Tetragonal CaYS2 from first principles

The starting structure is a calculated one, made by putting other elements into a structure from the Materials Project or the Crystallography Open Database and relaxing it with the learned potential PET-OMat.

Method
We optimised the atoms and lattice with plane-wave r2SCAN in our DFT code, keeping the symmetry. For comparison we relaxed it with PBEsol (our DFT code).

Computing times, on virtual CPUs of a shared AMD EPYC server
Method | k-points | One run
r2SCAN (our DFT code) | 10×10×7 | 40 s on 1 CPU
PBEsol (our DFT code) | 10×10×7 | 25 s on 1 CPU
TM (VASP) | 10×10×7 | not given
LAK (VASP) | 10×10×7 | not given
HSE06 (our DFT code) | 8×8×6 | 57 s on 2 CPUs
HSE12s (our DFT code) | 8×8×6 | 53 s on 2 CPUs
One run is the wall time to compute the 4-atom cell from scratch, at fixed geometry with those k-points, plus any analysis of its bands, orbitals and charges, which differs between methods.

The formation energy's elemental references include the S8 molecule. The plasma energy is the unscreened one, from the bands' slopes on the Fermi surface, which was sampled on a fine grid of its own, and not on the k-mesh. It is not the plasmon's energy, which is shifted by transitions between bands. Among metals that have been measured, Drude fits to optical data mostly come within 10% of such values for simple and noble metals. They are up to about 40% lower for transition metals and their compounds, and lower still for strongly correlated ones. The mean over directions is a root mean square. The resistivity is only the part that phonons cause in a perfect, ordered crystal, by the Boltzmann equation with harmonic phonons and no thermal expansion. In tests, half of 74 compounds measured 1.1 to 2 times r2SCAN's value, or 1.2 to 2.1 times PBEsol's, in part from their defects. A quarter measured more, carbides often several times as much, and a few about a third less than was computed. The mean over directions is the inverse of the mean conductivity, and is near a polycrystal's value.

Structure
The crystal is tetragonal (P4/mmm). Its primitive cell in POSCAR format:
CaYS2
1.0
3.9476 0 0
0 3.9476 0
0 0 5.591
S Ca Y
2 1 1
Direct
0 0 0.5
0.5 0.5 0
0 0 0
0.5 0.5 0.5

Properties
Formation energy (eV/atom): r2SCAN gives −2.375, PBEsol gives −2.180
Volume per atom (Å³): r2SCAN gives 21.78, PBEsol gives 21.01
Resistivity from phonons at 300 K (mean over directions), in μΩ cm: r2SCAN gives 18.2, PBEsol gives 16.0
Drude plasma energy (mean over directions), in eV: r2SCAN gives 4.98, PBEsol gives 5.06

It has no band gap in r2SCAN, and the states at the Fermi level are mainly Y d. It has none in HSE06 or HSE12s either.

Stability
At 0 K, r2SCAN finds no imaginary vibration in a supercell of 72 atoms.